Relaxed structures: Ga4SeS3

In Ga4SeS3, one S atom in 12 (site 2 of 3) was replaced by Cl or As. All runs used one cell of 32 atoms, in which the atoms and the lattice relaxed.

Cl substituting for S (site 2 of 3) in Ga4SeS3 (P3m1), 1 in 12, spin-polarized, relaxed in PBE+D3(BJ) (GPAW):
{"group": "P3m1", "cell": {"a": 7.333, "c": 15.56}, "sites": [["Cl", "1c", "2/3", "1/3", 0.8956], ["Ga", "1a", 0, 0, 0.6771], ["Ga", "1a", 0, 0, 0.8354], ["Ga", "1c", "2/3", "1/3", 0.1697], ["Ga", "1c", "2/3", "1/3", 0.3277], ["Ga", "3d", 0.0048, 0.5024, 0.6743], ["Ga", "3d", 0.0417, 0.5208, 0.8294], ["Ga", "3d", 0.1669, 0.3337, 0.3273], ["Ga", "3d", 0.1669, 0.3339, 0.1693], ["S", "1a", 0, 0, 0.101], ["S", "1a", 0, 0, 0.3959], ["S", "3d", 0.0001, 0.5001, 0.3964], ["S", "3d", 0.1652, 0.3304, 0.9072], ["S", "3d", 0.5003, 0.0005, 0.1006], ["Se", "1c", "2/3", "1/3", 0.5981], ["Se", "3d", 0.1651, 0.3301, 0.5953]]}
